Computed properties of Cs2Zn3Zr2S8 (P-1)

Cs2Zn3Zr2S8 was modelled from Cs2Hg3Sn2S8 (P-1) by replacing Sn by Zr, then replacing Hg by Zn.

Structure relaxed by r2SCAN in our DFT code. Also run on that structure: the hybrid HSE06 (our DFT code). Relaxed separately: PBEsol (our DFT code).

Computing times, on virtual CPUs of a shared Intel Xeon server
Method | k-points | One run
r2SCAN (our DFT code) | 4×4×3 | 6.3 min on 2 CPUs
PBEsol (our DFT code) | 4×4×3 | 3 min on 1 CPU
r2SCAN+rVV10 (our DFT code) | 4×4×3 | 2.5 min on 1 CPU
HSE06 (our DFT code) | 2×2×2 | 3.2 min on 1 CPU
DD-PBE0 (VASP) | 2×2×2 | not given
One run is the wall time to compute the 15-atom cell from scratch, at fixed geometry with those k-points, plus any analysis of its bands, orbitals and charges, which differs between methods. One run of DD-PBE0 (VASP) leaves out the run for its permittivity.

An atom moved by 1.4 Å as the cell relaxed, so its bonds may not be those that it was built with. The cell's proportions changed by 64% as it relaxed. The formation energy's elemental references include the S8 molecule.

data_Cs2Zn3Zr2S8
_symmetry_space_group_name_H-M 'P-1'
_symmetry_Int_Tables_number 2
_cell_length_a 6.846
_cell_length_b 7.336
_cell_length_c 9.273
_cell_angle_alpha 68.32
_cell_angle_beta 71.86
_cell_angle_gamma 83.75
loop_
_atom_site_label
_atom_site_fract_x
_atom_site_fract_y
_atom_site_fract_z
S1 0.0069 0.2673 0.7617
S2 0.4915 0.4956 0.1936
S3 0.6066 0.0483 0.1369
S4 0.0572 0.2661 0.1351
Zr1 0.2201 0.604 0.0428
Cs1 0.7295 0.2607 0.5088
Zn1 0 0 0
Zn2 0.6216 0.8085 0.0218

Cs has 6 S at 3.46 to 3.70 Å.

At 0 K, r2SCAN finds a vibration that is very soft or unstable.

Property | r2SCAN | HSE06 | PBEsol
Band gap (eV) | 2.31 | 2.89 | 1.83
Formation energy (eV/atom) | −1.391 | n/a | −1.201
Volume per atom (Å³) | 27.41 | n/a | 26.25
Bulk modulus (GPa) | n/a | n/a | 28
Mean electronic permittivity | 4.99 | n/a | 5.81
Shear modulus (GPa) | n/a | n/a | 14

In r2SCAN the gap is nearly direct; the valence edge is mainly S p; the conduction edge is mainly Zr d.